Relaxed structures: SrHOI

In SrHOI at 1.5 GPa, every Sr atom was replaced by Ca or Ba. Each began in the structure of SrHOI, and the atoms and the lattice relaxed at 1.5 GPa within its symmetry.

SrHOI (P63mc), at 1.5 GPa, relaxed in r2SCAN+D4:
{"group": "P6_3mc", "cell": {"a": 4.207, "c": 11.3}, "sites": [["H", "2a", 0, 0, 0.1394], ["I", "2b", "1/3", "2/3", 0.2985], ["O", "2a", 0, 0, 0.0537], ["Sr", "2b", "1/3", "2/3", 0.0012]]}

CaHOI (P63mc), at 1.5 GPa, relaxed in r2SCAN:
{"group": "P6_3mc", "cell": {"a": 4.006, "c": 11.029}, "sites": [["Ca", "2b", "1/3", "2/3", 0.0013], ["H", "2a", 0, 0, 0.1392], ["I", "2b", "1/3", "2/3", 0.3009], ["O", "2a", 0, 0, 0.0513]]}

CaHOI (P63mc), at 1.5 GPa, relaxed in PBEsol:
{"group": "P6_3mc", "cell": {"a": 3.948, "c": 10.93}, "sites": [["Ca", "2b", "1/3", "2/3", 0.0004], ["H", "2a", 0, 0, 0.1415], ["I", "2b", "1/3", "2/3", 0.2994], ["O", "2a", 0, 0, 0.0515]]}

BaHOI (P63mc), at 1.5 GPa, relaxed in r2SCAN:
{"group": "P6_3mc", "cell": {"a": 4.46, "c": 11.756}, "sites": [["Ba", "2b", "1/3", "2/3", 0.0014], ["H", "2a", 0, 0, 0.1382], ["I", "2b", "1/3", "2/3", 0.2974], ["O", "2a", 0, 0, 0.0558]]}

BaHOI (P63mc), at 1.5 GPa, relaxed in PBEsol:
{"group": "P6_3mc", "cell": {"a": 4.386, "c": 11.598}, "sites": [["Ba", "2b", "1/3", "2/3", 0.0001], ["H", "2a", 0, 0, 0.1408], ["I", "2b", "1/3", "2/3", 0.2956], ["O", "2a", 0, 0, 0.0562]]}

BaHOI (P63mc), at 1.5 GPa, relaxed in r2SCAN+D4:
{"group": "P6_3mc", "cell": {"a": 4.443, "c": 11.716}, "sites": [["Ba", "2b", "1/3", "2/3", 0.0011], ["H", "2a", 0, 0, 0.1387], ["I", "2b", "1/3", "2/3", 0.2968], ["O", "2a", 0, 0, 0.0561]]}
